La2Hf3CN4 (R-3m)

The starting structure is that of HfN (Fm-3m), with 1/5 of the N replaced by C and 2/5 of the Hf replaced by La in one ordered arrangement.

How was it computed?
The geometry is from PBEsol (VASP, 520 eV cutoff) under symmetry constraints. Values from the machine-learned potential PET-MAD-S 1.6 follow a separate relaxation.

Computing times, on virtual CPUs of a shared server
Method | k-points | One run
PBEsol (VASP) | 11×11×11 | 2.2 min on 12 CPUs
r2SCAN (VASP) | 11×11×11 | 9.2 min on 16 CPUs
PET-MAD-S 1.6 | n/a | under 1 s on 1 CPU
One run is the wall time to compute the 10-atom cell from scratch, at fixed geometry with those k-points, plus any analysis of its bands, orbitals and charges, which differs between methods.

The formation energy's elemental references include diamond-cubic C. The density of states is a broadened average over interpolated bands, and can be 20% or more from the value at the Fermi level itself.

Where are the atoms?
{"space_group": "R-3m (No. 166, hexagonal axes)", "abc_angstrom": [3.304, 3.304, 43.097], "angles": [90, 90, 120], "sites": [["C", "3b", 0, 0, 0.5], ["N", "6c", 0, 0, 0.1083], ["N", "6c", 0, 0, 0.306], ["La", "6c", 0, 0, 0.4015], ["Hf", "6c", 0, 0, 0.1972], ["Hf", "3a", 0, 0, 0]]}

What does the calculation predict?
Formation energy (eV/atom): PBEsol gives −1.625, PET-MAD-S 1.6 gives −1.676
Bulk modulus (GPa): PET-MAD-S 1.6 gives 187
Density of states within 0.4 eV of E_F (states/eV per atom): PBEsol gives 0.23

What is known of its stability?
At 0 K, PET-MAD-S 1.6 finds no imaginary vibration in a supercell of 40 atoms.